Relaxed structures: Cd2NF

One point defect at a time was put into Cd2NF: F vacancy; Cd vacancy. The perfect cell has 28 atoms. Its lattice was held, and the atoms relaxed.

Cd2NF (R-3m), relaxed in PBEsol (VASP):
{"group": "R-3m", "cell": {"a": 3.459, "c": 16.63}, "sites": [["Cd", "6c", 0, 0, 0.2372], ["F", "3a", 0, 0, 0], ["N", "3b", 0, 0, 0.5]]}

A neutral F vacancy in Cd2NF (R-3m), 28-atom cell, relaxed in PBEsol (VASP):
{"group": "R-3", "cell": {"a": 9.152, "c": 16.63}, "sites": [["Cd", "6c", 0, 0, 0.2331], ["Cd", "18f", 0.0486, 0.8044, 0.9054], ["Cd", "18f", 0.0498, 0.812, 0.4293], ["F", "18f", 0.0315, 0.807, 0.668], ["N", "3b", 0, 0, 0.5], ["N", "18f", 0.0467, 0.8103, 0.1596]]}

A neutral Cd vacancy in Cd2NF (R-3m), 28-atom cell, relaxed in PBEsol (VASP):
{"group": "R3", "cell": {"a": 9.152, "c": 16.63}, "sites": [["Cd", "3a", 0, 0, 0.6215], ["Cd", "9b", 0.0457, 0.805, 0.7649], ["Cd", "9b", 0.0661, 0.8239, 0.2802], ["Cd", "9b", 0.1447, 0.4281, 0.0939], ["Cd", "9b", 0.155, 0.446, 0.6315], ["F", "3a", 0, 0, 0.856], ["F", "9b", 0.0275, 0.8108, 0.5204], ["F", "9b", 0.0988, 0.3964, 0.8598], ["N", "3a", 0, 0, 0.3524], ["N", "9b", 0.0487, 0.7853, 0.0135], ["N", "9b", 0.1411, 0.4326, 0.3611]]}
